Ca2Ge2Se3Te3 (Cm)

The starting structure is that of Bi2Se3 (R-3m), with half of the Se replaced by Te and Bi replaced by equal parts of Ca and Ge in one ordered arrangement.

The geometry is from PBEsol (GPAW, 500 eV cutoff) under symmetry constraints. Values from the machine-learned potential PET-OMAD-S follow a separate relaxation.

Computing times, on virtual CPUs of a shared server
Method | k-points | One run
PBEsol (GPAW) | 5×4×5 | 9.7 min on 2 CPUs
PET-OMAD-S | n/a | under 1 s on 1 CPU
One run is the wall time to compute the 10-atom cell from scratch, at fixed geometry with those k-points, plus any analysis of its bands, orbitals and charges, which differs between methods.

Monoclinic, Cm (No. 8), with a = 16.277 Å, b = 4.825 Å, c = 7.186 Å, β = 101.1°
Ca 2a (0.8758, 0, 0.583), 2a (0.1077, 0, 0.431)
Ge 2a (0.5998, 0, 0.884), 2a (0.4007, 0, 0.079)
Se 2a (0.3117, 0, 0.733), 2a (0.1763, 0, 0.840), 2a (0.8342, 0, 0.164)
Te 2a (0.0048, 0, 0.993), 2a (0.4961, 0, 0.506), 2a (0.6930, 0, 0.287)

Method | Formation energy (eV/atom) | Volume per atom (Å³)
PBEsol | −0.652 | 27.69
PET-OMAD-S | −0.675 | 27.58

It has no band gap in PBEsol.

At 0 K, PET-OMAD-S finds it unstable, with imaginary vibration at the zone centre (down to 45i cm⁻¹).